Relaxed structures: Ni3AgIn4

Shear strain was applied to Ni3AgIn4 between [001] and [110]. The strain is the decrease of the right angle between them, in hundredths of a radian. Only the atoms relaxed in the strained cells.

Ni3AgIn4 (Im-3m), relaxed in r2SCAN (VASP):
{"group": "Im-3m", "cell": {"a": 6.39}, "sites": [["Ag", "2a", 0, 0, 0], ["In", "8c", 0.25, 0.25, 0.25], ["Ni", "6b", 0, 0, 0.5]]}

Ni3AgIn4 (Im-3m), relaxed in PBEsol (Quantum ESPRESSO):
{"group": "Im-3m", "cell": {"a": 6.343}, "sites": [["Ag", "2a", 0, 0, 0], ["In", "8c", 0.25, 0.25, 0.25], ["Ni", "6b", 0, 0, 0.5]]}

Ni3AgIn4 (Im-3m), relaxed in WC (GPAW):
{"group": "Im-3m", "cell": {"a": 6.354}, "sites": [["Ag", "2a", 0, 0, 0], ["In", "8c", 0.25, 0.25, 0.25], ["Ni", "6b", 0, 0, 0.5]]}

Ni3AgIn4 (Im-3m), relaxed in r2SCAN+rVV10 (VASP):
{"group": "Im-3m", "cell": {"a": 6.365}, "sites": [["Ag", "2a", 0, 0, 0], ["In", "8c", 0.25, 0.25, 0.25], ["Ni", "6b", 0, 0, 0.5]]}

Ni3AgIn4 (Im-3m), +0.75% shear strain between [001] and [110], relaxed in r2SCAN (VASP):
{"group": "C2/m", "cell": {"a": 6.39, "b": 9.036, "c": 5.514, "beta": 124.98}, "sites": [["Ag", "2d", 0, 0.5, 0.5], ["In", "2a", 0, 0, 0], ["In", "2b", 0, 0.5, 0], ["In", "4f", 0.25, 0.25, 0.5], ["Ni", "2c", 0, 0, 0.5], ["Ni", "4e", 0.25, 0.25, 0]]}

Ni3AgIn4 (Im-3m), +0.75% shear strain between [001] and [110], relaxed in PBEsol (Quantum ESPRESSO):
{"group": "C2/m", "cell": {"a": 6.343, "b": 8.971, "c": 5.474, "beta": 124.98}, "sites": [["Ag", "2d", 0, 0.5, 0.5], ["In", "2a", 0, 0, 0], ["In", "2b", 0, 0.5, 0], ["In", "4f", 0.25, 0.25, 0.5], ["Ni", "2c", 0, 0, 0.5], ["Ni", "4e", 0.25, 0.25, 0]]}

Ni3AgIn4 (Im-3m), +1.5% shear strain between [001] and [110], relaxed in r2SCAN (VASP):
{"group": "C2/m", "cell": {"a": 6.39, "b": 9.036, "c": 5.495, "beta": 124.69}, "sites": [["Ag", "2d", 0, 0.5, 0.5], ["In", "2a", 0, 0, 0], ["In", "2b", 0, 0.5, 0], ["In", "4f", 0.25, 0.25, 0.5], ["Ni", "2c", 0, 0, 0.5], ["Ni", "4e", 0.25, 0.25, 0]]}

Ni3AgIn4 (Im-3m), +1.5% shear strain between [001] and [110], relaxed in PBEsol (Quantum ESPRESSO):
{"group": "C2/m", "cell": {"a": 6.344, "b": 8.971, "c": 5.455, "beta": 124.69}, "sites": [["Ag", "2d", 0, 0.5, 0.5], ["In", "2a", 0, 0, 0], ["In", "2b", 0, 0.5, 0], ["In", "4f", 0.25, 0.25, 0.5], ["Ni", "2c", 0, 0, 0.5], ["Ni", "4e", 0.25, 0.25, 0]]}

Ni3AgIn4 (Im-3m), +2.25% shear strain between [001] and [110], relaxed in r2SCAN (VASP):
{"group": "C2/m", "cell": {"a": 6.39, "b": 9.036, "c": 5.475, "beta": 124.4}, "sites": [["Ag", "2d", 0, 0.5, 0.5], ["In", "2a", 0, 0, 0], ["In", "2b", 0, 0.5, 0], ["In", "4f", 0.25, 0.25, 0.5], ["Ni", "2c", 0, 0, 0.5], ["Ni", "4e", 0.25, 0.25, 0]]}

Ni3AgIn4 (Im-3m), +2.25% shear strain between [001] and [110], relaxed in PBEsol (Quantum ESPRESSO):
{"group": "C2/m", "cell": {"a": 6.344, "b": 8.971, "c": 5.435, "beta": 124.4}, "sites": [["Ag", "2d", 0, 0.5, 0.5], ["In", "2a", 0, 0, 0], ["In", "2b", 0, 0.5, 0], ["In", "4f", 0.25, 0.25, 0.5], ["Ni", "2c", 0, 0, 0.5], ["Ni", "4e", 0.25, 0.25, 0]]}

Ni3AgIn4 (Im-3m), +2.25% shear strain between [001] and [110], relaxed in WC (GPAW):
{"group": "C2/m", "cell": {"a": 6.354, "b": 8.986, "c": 5.444, "beta": 124.4}, "sites": [["Ag", "2d", 0, 0.5, 0.5], ["In", "2a", 0, 0, 0], ["In", "2b", 0, 0.5, 0], ["In", "4f", 0.25, 0.25, 0.5], ["Ni", "2c", 0, 0, 0.5], ["Ni", "4e", 0.25, 0.25, 0]]}

Ni3AgIn4 (Im-3m), +2.25% shear strain between [001] and [110], relaxed in r2SCAN+rVV10 (VASP):
{"group": "C2/m", "cell": {"a": 6.365, "b": 9.001, "c": 5.453, "beta": 124.4}, "sites": [["Ag", "2d", 0, 0.5, 0.5], ["In", "2a", 0, 0, 0], ["In", "2b", 0, 0.5, 0], ["In", "4f", 0.25, 0.25, 0.5], ["Ni", "2c", 0, 0, 0.5], ["Ni", "4e", 0.25, 0.25, 0]]}
